Crystal record: MnNb2O6 (P42/mnm)

This crystal was derived from MgNb2O6 (P42/mnm; itself made from MgTa2O6 by substitution) by replacing Mg by Mn.

How was it computed?
VASP relaxed the cell in PBEsol, with PBE PAW potentials (O, Mn_pv, Nb_sv), a 520 eV cutoff, Gaussian smearing of 0.02 eV. That geometry also served for the hybrid HSE06 (VASP).

Computing times, on virtual CPUs of a shared server
Method | k-points | One run
PBEsol (VASP) | 4×4×2 | 4.2 min on 2 CPUs
r2SCAN (VASP) | 4×4×2 | 6.1 min on 6 CPUs
HSE06 (VASP) | 3×3×1 | 6.7 min on 6 CPUs
One run is the wall time to compute the 18-atom cell from scratch, at fixed geometry with those k-points, plus any analysis of its bands, orbitals and charges, which differs between methods.

A machine-learned potential finds that this structure, once disturbed, distorts and gains at least 8 meV per atom. The HSE06 k-mesh misses a band edge, which was reached by a step of 0.27 eV along the PBEsol bands. The formation energy's elemental references include antiferromagnetic fcc Mn. Bulk MnNb2O6 was computed with parallel spins. At its relaxed geometry under PBEsol, one antiparallel start ends within 15 meV per magnetic atom, so the true order is left open.

Where are the atoms?
The crystal is tetragonal (P42/mnm). Its primitive cell in extended XYZ format, in Å:
18
Lattice="4.7334 0 0 0 4.7334 0 0 0 9.2109" pbc="T T T"
O 3.333 3.333 6.23
O 1.4 1.4 6.23
O 3.333 3.333 2.981
O 0.967 3.767 1.624
O 3.767 0.967 1.624
O 3.767 0.967 7.587
O 1.462 1.462 0
O 0.904 3.829 4.605
O 3.829 0.904 4.605
O 3.271 3.271 0
O 1.4 1.4 2.981
O 0.967 3.767 7.587
Mn 0 0 0
Mn 2.367 2.367 4.605
Nb 2.367 2.367 7.678
Nb 0 0 3.073
Nb 2.367 2.367 1.533
Nb 0 0 6.138

What does the calculation predict?
Method | Band gap (eV) | Formation energy (eV/atom) | Spin moment per atom (μB) | Volume per atom (Å³)
PBEsol | 0.35 | −2.490 | 0.56 | 11.47
HSE06 | 1.82 | n/a | 0.56 | n/a

In PBEsol the valence edge is mainly Mn d and O p; the conduction edge is mainly Nb d. The machine-learned potential SevenNet-l3i5 disagrees on the volume per atom, giving 12.34 Å³.

What is known of its stability?
At 0 K, the machine-learned potential SevenNet-l3i5 finds it unstable, with imaginary vibration at the zone centre (down to 84i cm⁻¹).